Relaxed structures: Zr2N2S

In Zr2N2S, every Zr atom was replaced by Sn or Hf. Each began in the structure of Zr2N2S, and the atoms and the lattice relaxed within its symmetry.

Zr2N2S (P63/mmc), relaxed in PBEsol:
{"group": "P6_3/mmc", "cell": {"a": 3.594, "c": 12.715}, "sites": [["N", "4f", "1/3", "2/3", 0.0683], ["S", "2b", 0, 0, 0.25], ["Zr", "4f", "1/3", "2/3", 0.6027]]}

Sn2N2S (P63/mmc), unstable to distortion according to a learned potential, relaxed in r2SCAN:
{"group": "P6_3/mmc", "cell": {"a": 3.557, "c": 13.642}, "sites": [["N", "4f", "1/3", "2/3", 0.0669], ["S", "2b", 0, 0, 0.25], ["Sn", "4f", "1/3", "2/3", 0.6059]]}

Hf2N2S (P63/mmc), relaxed in PBEsol:
{"group": "P6_3/mmc", "cell": {"a": 3.565, "c": 12.658}, "sites": [["Hf", "4f", "1/3", "2/3", 0.6027], ["N", "4f", "1/3", "2/3", 0.0683], ["S", "2b", 0, 0, 0.25]]}
